Relaxed structures: Al3Sn

One point defect at a time was put into Al3Sn: Sn vacancy; Al vacancy (site 1 of 2); Al vacancy (site 2 of 2). The perfect cell has 32 atoms. Its lattice was held, and the atoms relaxed.

Al3Sn (I4/mmm), relaxed in r2SCAN (VASP):
{"group": "I4/mmm", "cell": {"a": 4.226, "c": 8.412}, "sites": [["Al", "2b", 0, 0, 0.5], ["Al", "4d", 0, 0.5, 0.25], ["Sn", "2a", 0, 0, 0]]}

A neutral Sn vacancy in Al3Sn (I4/mmm), 32-atom cell, relaxed in r2SCAN (VASP):
{"group": "Imm2", "cell": {"a": 8.452, "b": 8.452, "c": 16.824}, "sites": [["Al", "2a", 0, 0, 0.2322], ["Al", "2a", 0, 0, 0.7097], ["Al", "2b", 0, 0.5, 0.2562], ["Al", "2b", 0, 0.5, 0.7725], ["Al", "4c", 0.1748, 0, 0.8601], ["Al", "4c", 0.188, 0.5, 0.1095], ["Al", "4c", 0.2259, 0.5, 0.902], ["Al", "4c", 0.2476, 0, 0.1232], ["Al", "4d", 0, 0.1689, 0.3771], ["Al", "4d", 0, 0.2494, 0.1219], ["Al", "4d", 0, 0.2738, 0.8955], ["Al", "4d", 0, 0.3079, 0.6244], ["Al", "8e", 0.2409, 0.2568, 0.5028], ["Sn", "2a", 0, 0, 0.0059], ["Sn", "2a", 0, 0, 0.5373], ["Sn", "2b", 0, 0.5, 0.4314], ["Sn", "8e", 0.2467, 0.2503, 0.7529]]}

A neutral Sn vacancy in Al3Sn (I4/mmm), 32-atom cell, relaxed in PBEsol (GPAW):
{"group": "Imm2", "cell": {"a": 8.51, "b": 8.51, "c": 16.808}, "sites": [["Al", "2a", 0, 0, 0.2326], ["Al", "2a", 0, 0, 0.7139], ["Al", "2b", 0, 0.5, 0.2655], ["Al", "2b", 0, 0.5, 0.7673], ["Al", "4c", 0.1927, 0, 0.8628], ["Al", "4c", 0.1933, 0.5, 0.1165], ["Al", "4c", 0.2267, 0.5, 0.8962], ["Al", "4c", 0.2469, 0, 0.1212], ["Al", "4d", 0, 0.1759, 0.3771], ["Al", "4d", 0, 0.2503, 0.1198], ["Al", "4d", 0, 0.2719, 0.8916], ["Al", "4d", 0, 0.306, 0.6218], ["Al", "8e", 0.2446, 0.2501, 0.5024], ["Sn", "2a", 0, 0, 0.0028], ["Sn", "2a", 0, 0, 0.5368], ["Sn", "2b", 0, 0.5, 0.4457], ["Sn", "8e", 0.2466, 0.2504, 0.7519]]}

A neutral Al vacancy (site 1 of 2) in Al3Sn (I4/mmm), 32-atom cell, relaxed in r2SCAN (VASP):
{"group": "I-4m2", "cell": {"a": 8.452, "c": 16.824}, "sites": [["Al", "2a", 0, 0, 0], ["Al", "2b", 0, 0, 0.5], ["Al", "2c", 0, 0.5, 0.25], ["Al", "4e", 0, 0, 0.2535], ["Al", "4f", 0, 0.5, 0.5049], ["Al", "8g", 0.2409, 0.2409, 0], ["Al", "8h", 0.2428, 0.2572, 0.25], ["Al", "8i", 0, 0.2297, 0.1241], ["Al", "8i", 0, 0.2389, 0.6209], ["Sn", "8i", 0, 0.2614, 0.3776], ["Sn", "8i", 0, 0.2759, 0.86]]}

A neutral Al vacancy (site 1 of 2) in Al3Sn (I4/mmm), 32-atom cell, relaxed in PBEsol (GPAW):
{"group": "I-4m2", "cell": {"a": 8.51, "c": 16.808}, "sites": [["Al", "2a", 0, 0, 0], ["Al", "2b", 0, 0, 0.5], ["Al", "2c", 0, 0.5, 0.25], ["Al", "4e", 0, 0, 0.2533], ["Al", "4f", 0, 0.5, 0.5047], ["Al", "8g", 0.2399, 0.2399, 0], ["Al", "8h", 0.2434, 0.2566, 0.25], ["Al", "8i", 0, 0.2259, 0.125], ["Al", "8i", 0, 0.2355, 0.6226], ["Sn", "8i", 0, 0.2644, 0.3782], ["Sn", "8i", 0, 0.2809, 0.8601]]}

A neutral Al vacancy (site 2 of 2) in Al3Sn (I4/mmm), 32-atom cell, relaxed in r2SCAN (VASP):
{"group": "I4/mmm", "cell": {"a": 8.452, "c": 16.824}, "sites": [["Al", "2b", 0, 0, 0.5], ["Al", "4c", 0, 0.5, 0], ["Al", "8f", 0.25, 0.25, 0.25], ["Al", "16n", 0, 0.2489, 0.3792], ["Al", "16n", 0, 0.2519, 0.1272], ["Sn", "4d", 0, 0.5, 0.25], ["Sn", "4e", 0, 0, 0.2505], ["Sn", "8h", 0.233, 0.233, 0]]}

A neutral Al vacancy (site 2 of 2) in Al3Sn (I4/mmm), 32-atom cell, relaxed in PBEsol (GPAW):
{"group": "I4/mmm", "cell": {"a": 8.51, "c": 16.808}, "sites": [["Al", "2b", 0, 0, 0.5], ["Al", "4c", 0, 0.5, 0], ["Al", "8f", 0.25, 0.25, 0.25], ["Al", "16n", 0, 0.2481, 0.128], ["Al", "16n", 0, 0.2501, 0.3802], ["Sn", "4d", 0, 0.5, 0.25], ["Sn", "4e", 0, 0, 0.254], ["Sn", "8h", 0.2309, 0.2309, 0]]}
